BeZn3S3Se (R3m)

The starting structure is that of BeZn3S4 (R3m), with 1/4 of the S replaced by Se in one ordered arrangement.

We optimised the atoms and lattice with plane-wave PBEsol in Quantum ESPRESSO, keeping the symmetry. For comparison we relaxed it with the machine-learned potential PET-MAD-S 1.6.

Computing times, on virtual CPUs of a shared server
Method | k-points | One run
PBEsol (Quantum ESPRESSO) | 7×7×7 | 3.1 min on 4 CPUs
PET-MAD-S 1.6 | n/a | under 1 s on 1 CPU
One run is the wall time to compute the 8-atom cell from scratch, at fixed geometry with those k-points, plus any analysis of its bands, orbitals and charges, which differs between methods.

The formation energy's elemental references include the S8 molecule.

Property | PBEsol | PET-MAD-S 1.6
Band gap (eV) | 1.83 | n/a
Formation energy (eV/atom) | −0.801 | −0.992
Volume per atom (Å³) | 18.67 | 19.05
Bulk modulus (GPa) | 79 | 75
Harmonic-mean electron mass (m_e) | 0.182 | n/a
Harmonic-mean hole mass (m_e) | 0.38 | n/a
Shear modulus (GPa) | 36 | 37
Highest TO phonon at Γ (cm⁻¹) | 591 | 609

In PBEsol the gap is direct; the valence edge is mainly Se p; the conduction edge is mainly Zn s and S s.

At 0 K, PBEsol finds no imaginary vibration at the zone centre.

The crystal is trigonal (R3m). Its primitive cell in extended XYZ format, in Å:
8
Lattice="-3.7457 0 0 1.8728 -3.2438 0 1.8728 1.0813 12.2943" pbc="T T T"
Be 0 -2.163 3.084
S 0 0 6.806
S -1.873 -1.081 3.677
S 0 -2.163 1.005
Zn 0 0 0.207
Zn 0 0 9.099
Zn -1.873 -1.081 5.995
Se 0 -2.163 10.082

Be has 4 S at 2.08 to 2.24 Å.